Relaxed structures: Sc3RuRh2Ga3

Films of Sc3RuRh2Ga3 with (10-10) faces were cut to different thicknesses. Each has the bulk's composition, and bare surfaces. Indices refer to the conventional cell of the ordered crystal (P-62m). The in-plane lattice was held at the bulk's, and all atoms relaxed.

The (10-10) surface of Sc3RuRh2Ga3 (P-62m), 6.3 Å film, relaxed in r2SCAN:
9
Lattice="3.2028 0 0 0 7.3031 0 0 0 17.8532" pbc="T T F"
Sc 0 5.166 6.664
Rh 1.601 7.262 6.926
Ga 1.601 2.57 7.145
Sc 0 0.754 8.927
Ru 0 3.708 8.927
Ga 1.601 5.711 8.927
Ga 1.601 2.57 10.709
Rh 1.601 7.262 10.927
Sc 0 5.166 11.189

The (10-10) surface of Sc3RuRh2Ga3 (P-62m), 6.3 Å film, relaxed in PBEsol:
9
Lattice="3.1572 0 0 0 7.2764 0 0 0 17.8532" pbc="T T F"
Sc 0 5.143 6.67
Rh 1.579 7.239 6.935
Ga 1.579 2.552 7.132
Sc 0 0.768 8.927
Ru 0 3.689 8.927
Ga 1.579 5.696 8.927
Ga 1.579 2.552 10.721
Rh 1.579 7.239 10.918
Sc 0 5.143 11.183

The (10-10) surface of Sc3RuRh2Ga3 (P-62m), 12.6 Å film, relaxed in r2SCAN:
18
Lattice="3.2028 0 0 0 7.3031 0 0 0 24.1541" pbc="T T F"
Sc 0 5.21 6.69
Rh 1.601 7.26 6.915
Ga 1.601 2.537 7.099
Ru 0 3.667 8.81
Sc 0 0.741 8.949
Ga 1.601 5.682 9.005
Ga 1.601 2.661 10.625
Rh 1.601 0.021 11.063
Sc 0 5.084 11.376
Sc 0 1.433 12.778
Rh 1.601 3.672 13.091
Ga 1.601 6.312 13.529
Ga 1.601 2.031 15.149
Sc 0 4.392 15.205
Ru 0 0.016 15.344
Ga 1.601 6.189 17.055
Rh 1.601 3.609 17.239
Sc 0 1.559 17.464

The (10-10) surface of Sc3RuRh2Ga3 (P-62m), 12.6 Å film, relaxed in PBEsol:
18
Lattice="3.1572 0 0 0 7.2764 0 0 0 24.1541" pbc="T T F"
Sc 0 5.184 6.708
Rh 1.579 7.237 6.945
Ga 1.579 2.523 7.093
Ru 0 3.652 8.825
Sc 0 0.76 8.961
Ga 1.579 5.672 9.016
Ga 1.579 2.643 10.644
Rh 1.579 0.018 11.067
Sc 0 5.055 11.368
Sc 0 1.417 12.786
Rh 1.579 3.656 13.087
Ga 1.579 6.282 13.51
Ga 1.579 2.034 15.138
Sc 0 4.398 15.193
Ru 0 0.014 15.329
Ga 1.579 6.161 17.061
Rh 1.579 3.599 17.209
Sc 0 1.545 17.447

The (10-10) surface of Sc3RuRh2Ga3 (P-62m), 18.9 Å film, relaxed in r2SCAN:
27
Lattice="3.2028 0 0 0 7.3031 0 0 0 30.455" pbc="T T F"
Sc 0 5.191 6.682
Rh 1.601 7.238 6.911
Ga 1.601 2.512 7.08
Ru 0 3.643 8.787
Sc 0 0.729 8.936
Ga 1.601 5.657 8.998
Ga 1.601 2.654 10.613
Rh 1.601 0.015 11.033
Sc 0 5.073 11.37
Sc 0 1.456 12.778
Rh 1.601 3.683 13.091
Ga 1.601 6.318 13.49
Ru 0 0.049 15.228
Ga 1.601 2.071 15.228
Sc 0 4.482 15.228
Ga 1.601 6.318 16.965
Rh 1.601 3.683 17.364
Sc 0 1.456 17.677
Sc 0 5.073 19.085
Rh 1.601 0.015 19.422
Ga 1.601 2.654 19.842
Sc 0 0.729 21.519
Ga 1.601 5.657 21.457
Ru 0 3.643 21.668
Ga 1.601 2.512 23.375
Rh 1.601 7.238 23.544
Sc 0 5.191 23.773

The (10-10) surface of Sc3RuRh2Ga3 (P-62m), 18.9 Å film, relaxed in PBEsol:
27
Lattice="3.1572 0 0 0 7.2764 0 0 0 30.455" pbc="T T F"
Sc 0 5.168 6.713
Rh 1.579 7.218 6.954
Ga 1.579 2.501 7.089
Ru 0 3.633 8.815
Sc 0 0.753 8.96
Ga 1.579 5.652 9.024
Ga 1.579 2.639 10.645
Rh 1.579 0.016 11.051
Sc 0 5.046 11.376
Sc 0 1.437 12.8
Rh 1.579 3.661 13.105
Ga 1.579 6.28 13.481
Ru 0 0.037 15.228
Ga 1.579 2.069 15.228
Sc 0 4.475 15.228
Ga 1.579 6.28 16.974
Rh 1.579 3.661 17.35
Sc 0 1.437 17.655
Sc 0 5.046 19.079
Rh 1.579 0.016 19.404
Ga 1.579 2.639 19.81
Ga 1.579 5.652 21.431
Sc 0 0.753 21.495
Ru 0 3.633 21.64
Ga 1.579 2.501 23.366
Rh 1.579 7.218 23.501
Sc 0 5.168 23.742
